Relaxed structures: Zr6NbC7

One point defect at a time was put into Zr6NbC7: C vacancy (site 4 of 4); Zr vacancy (site 1 of 3); Zr vacancy (site 2 of 3). The perfect cell has 42 atoms. Its lattice was held, and the atoms relaxed.

Zr6NbC7 (R-3m), relaxed in r2SCAN:
{"group": "R-3m", "cell": {"a": 3.306, "c": 56.725}, "sites": [["C", "3a", 0, 0, 0], ["C", "6c", 0, 0, 0.1446], ["C", "6c", 0, 0, 0.2851], ["C", "6c", 0, 0, 0.4297], ["Nb", "3b", 0, 0, 0.5], ["Zr", "6c", 0, 0, 0.072], ["Zr", "6c", 0, 0, 0.2133], ["Zr", "6c", 0, 0, 0.3573]]}

A neutral C vacancy (site 4 of 4) in Zr6NbC7 (R-3m), 42-atom cell, relaxed in r2SCAN:
{"group": "C2/m", "cell": {"a": 5.726, "b": 9.918, "c": 19.004, "beta": 95.76}, "sites": [["C", "4g", 0, 0.3334, 0], ["C", "4i", 0.0702, 0.5, 0.711], ["C", "4i", 0.1447, 0, 0.4341], ["C", "4i", 0.2121, 0.5, 0.143], ["C", "8j", 0.0704, 0.1666, 0.711], ["C", "8j", 0.1447, 0.3333, 0.4341], ["C", "8j", 0.2154, 0.1679, 0.1431], ["Nb", "2d", 0, 0.5, 0.5], ["Nb", "4h", 0, 0.1667, 0.5], ["Zr", "4i", 0.0721, 0, 0.2167], ["Zr", "4i", 0.1268, 0.5, 0.9248], ["Zr", "4i", 0.213, 0, 0.6396], ["Zr", "8j", 0.0727, 0.3333, 0.2186], ["Zr", "8j", 0.1492, 0.1741, 0.9247], ["Zr", "8j", 0.2134, 0.3335, 0.6395]]}

A neutral C vacancy (site 4 of 4) in Zr6NbC7 (R-3m), 42-atom cell, relaxed in PBEsol:
{"group": "C2/m", "cell": {"a": 5.677, "b": 9.834, "c": 18.83, "beta": 95.77}, "sites": [["C", "4g", 0, 0.3334, 0], ["C", "4i", 0.0703, 0.5, 0.711], ["C", "4i", 0.1447, 0, 0.434], ["C", "4i", 0.2118, 0.5, 0.1431], ["C", "8j", 0.0704, 0.1666, 0.711], ["C", "8j", 0.1447, 0.3333, 0.4341], ["C", "8j", 0.2156, 0.168, 0.1431], ["Nb", "2d", 0, 0.5, 0.5], ["Nb", "4h", 0, 0.1667, 0.5], ["Zr", "4i", 0.0722, 0, 0.2168], ["Zr", "4i", 0.1281, 0.5, 0.9249], ["Zr", "4i", 0.213, 0, 0.6394], ["Zr", "8j", 0.0727, 0.3333, 0.2185], ["Zr", "8j", 0.1486, 0.1735, 0.9249], ["Zr", "8j", 0.2133, 0.3334, 0.6394]]}

A neutral Zr vacancy (site 1 of 3) in Zr6NbC7 (R-3m), 42-atom cell, relaxed in r2SCAN (doubtful: the cell's symmetry or starting geometry may have kept it from a lower structure):
41
Lattice="4.9589 -2.863 0 -4.9589 -2.863 0 1.653 -0.9543 -18.9083" pbc="T T T"
C 3.306 -3.817 -18.889
C 1.653 -0.954 -18.889
Zr 1.665 -4.779 -17.555
Zr 0 -1.894 -17.555
Zr 3.293 -1.916 -17.555
C -1.654 -2.863 -16.174
C 1.653 -2.863 -16.175
C 4.959 -2.863 -16.175
Zr 0 -3.817 -14.83
Zr 3.306 -3.818 -14.819
Zr 1.653 -0.954 -14.819
C 1.654 -4.772 -13.437
C 0 -1.908 -13.437
C 3.305 -1.909 -13.437
Zr 0 -5.725 -12.095
Zr -1.653 -2.863 -12.086
Zr 1.652 -2.863 -12.095
C -3.304 -3.816 -10.707
C -0.001 -3.817 -10.709
C 3.306 -3.819 -10.707
Nb 1.64 -4.764 -9.423
Nb 0.015 -1.9 -9.422
Nb 3.306 -1.926 -9.422
C -1.653 -2.863 -8.21
C 1.653 -2.863 -8.248
C 4.959 -2.863 -8.248
Zr 3.306 -3.859 -6.734
Zr -3.269 -3.797 -6.734
Zr -0.036 -3.797 -6.734
C 1.554 -4.715 -5.556
C 3.306 -2.023 -5.556
C 0.099 -1.852 -5.556
Zr 1.653 -2.863 -4.082
Zr 4.959 -2.863 -4.082
C 0.114 -3.883 -2.685
C 3.305 -3.686 -2.685
C 1.539 -1.02 -2.685
Zr 1.672 -4.783 -1.398
Zr -1.653 -4.749 -1.399
Zr -0.019 -1.92 -1.399
C -1.653 -2.863 -0.037

A neutral Zr vacancy (site 1 of 3) in Zr6NbC7 (R-3m), 42-atom cell, relaxed in PBEsol (doubtful: the cell's symmetry or starting geometry may have kept it from a lower structure):
41
Lattice="4.9168 -2.8387 0 -4.9168 -2.8387 0 1.6389 -0.9462 -18.7342" pbc="T T T"
C 3.278 -3.785 -18.726
C 1.639 -0.946 -18.726
Zr 1.65 -4.737 -17.389
Zr 0 -1.88 -17.39
Zr 3.267 -1.899 -17.39
C -1.64 -2.838 -16.031
C 1.639 -2.839 -16.031
C 4.917 -2.839 -16.031
Zr 0 -3.785 -14.686
Zr 3.278 -3.785 -14.678
Zr 1.639 -0.946 -14.678
C 1.64 -4.732 -13.315
C 0 -1.892 -13.316
C 3.277 -1.892 -13.316
Zr -1.639 -2.839 -11.97
Zr 1.639 -2.839 -11.977
Zr 4.917 -2.838 -11.977
C -3.276 -3.784 -10.604
C -0.002 -3.784 -10.605
C 3.278 -3.787 -10.604
Nb 1.626 -4.724 -9.344
Nb 0.014 -1.884 -9.344
Nb 3.278 -1.909 -9.344
C -1.639 -2.839 -8.116
C 1.639 -2.839 -8.147
C 4.917 -2.839 -8.147
Zr -3.248 -3.768 -6.698
Zr -0.03 -3.768 -6.698
Zr 3.278 -3.819 -6.698
C 1.553 -4.681 -5.486
C 3.278 -1.992 -5.486
C 0.086 -1.843 -5.486
Zr 1.639 -2.839 -4.056
Zr 4.917 -2.839 -4.056
C 0.097 -3.841 -2.668
C 3.277 -3.673 -2.668
C 1.541 -1.002 -2.668
Zr -1.639 -4.712 -1.383
Zr 1.656 -4.741 -1.382
Zr -0.017 -1.902 -1.383
C -1.639 -2.839 -0.039

A neutral Zr vacancy (site 2 of 3) in Zr6NbC7 (R-3m), 42-atom cell, relaxed in r2SCAN (doubtful: the cell's symmetry or starting geometry may have kept it from a lower structure):
41
Lattice="4.9589 -2.863 0 -4.9589 -2.863 0 1.653 -0.9543 -18.9083" pbc="T T T"
Zr 1.653 -4.772 -17.552
Zr 0 -1.909 -17.543
Zr 3.306 -1.909 -17.543
C -1.652 -2.864 -16.173
C 1.653 -2.862 -16.173
C 4.958 -2.864 -16.173
Zr -3.306 -3.817 -14.815
Zr 0.001 -3.818 -14.812
Zr 3.306 -3.818 -14.815
C -1.652 -4.771 -13.442
C 1.652 -4.771 -13.443
C 0 -1.91 -13.442
Zr -1.659 -2.859 -12.076
Zr 1.66 -2.859 -12.075
Zr 4.959 -2.871 -12.075
C 0 -3.817 -10.722
C 3.306 -3.817 -10.735
C 1.653 -0.955 -10.735
Nb -1.619 -4.752 -9.388
Nb 1.619 -4.752 -9.387
Nb 0 -1.948 -9.388
C 4.959 -2.939 -8.313
C -1.719 -2.825 -8.313
C 1.719 -2.825 -8.313
Zr 3.306 -3.817 -6.766
Zr 1.653 -0.955 -6.766
C 1.77 -4.839 -5.426
C 3.189 -1.976 -5.426
C 0 -1.774 -5.426
Zr 0 -5.703 -4.116
Zr -1.633 -2.874 -4.116
Zr 1.633 -2.875 -4.116
C 0 -3.817 -2.766
C 3.306 -3.817 -2.713
C 1.653 -0.954 -2.713
Zr 1.666 -4.779 -1.37
Zr 0 -1.894 -1.37
Zr 3.293 -1.916 -1.37
C -1.654 -2.863 0.002
C 1.654 -2.862 0.001
C 0 -0.001 0.001

A neutral Zr vacancy (site 2 of 3) in Zr6NbC7 (R-3m), 42-atom cell, relaxed in PBEsol (doubtful: the cell's symmetry or starting geometry may have kept it from a lower structure):
41
Lattice="4.9168 -2.8387 0 -4.9168 -2.8387 0 1.6389 -0.9462 -18.7342" pbc="T T T"
Zr 1.639 -4.731 -17.389
Zr 0 -1.893 -17.382
Zr 3.278 -1.892 -17.382
C -1.638 -2.839 -16.025
C 1.639 -2.838 -16.025
C 4.916 -2.839 -16.025
Zr -3.278 -3.785 -14.677
Zr 0 -3.785 -14.674
Zr 3.278 -3.785 -14.677
C -1.638 -4.73 -13.316
C 1.638 -4.73 -13.317
C 0 -1.894 -13.316
Zr -1.645 -2.835 -11.962
Zr 1.645 -2.835 -11.962
Zr 4.917 -2.846 -11.962
C 0 -3.785 -10.616
C 3.278 -3.785 -10.623
C 1.639 -0.946 -10.623
Nb -1.605 -4.712 -9.312
Nb 1.606 -4.712 -9.311
Nb 0 -1.932 -9.312
C 4.917 -2.898 -8.212
C -1.691 -2.809 -8.212
C 1.69 -2.809 -8.212
Zr 3.278 -3.785 -6.723
Zr 1.639 -0.946 -6.723
C 1.736 -4.787 -5.382
C 3.18 -1.948 -5.382
C 0 -1.78 -5.382
Zr 0 -5.657 -4.08
Zr -1.621 -2.849 -4.079
Zr 1.621 -2.849 -4.08
C 0 -3.785 -2.741
C 3.278 -3.785 -2.697
C 1.639 -0.946 -2.697
Zr 1.649 -4.737 -1.359
Zr 0 -1.88 -1.359
Zr 3.267 -1.899 -1.359
C -1.64 -2.838 -0.001
C 1.639 -2.838 -0.002
C 0 -0.001 -0.002
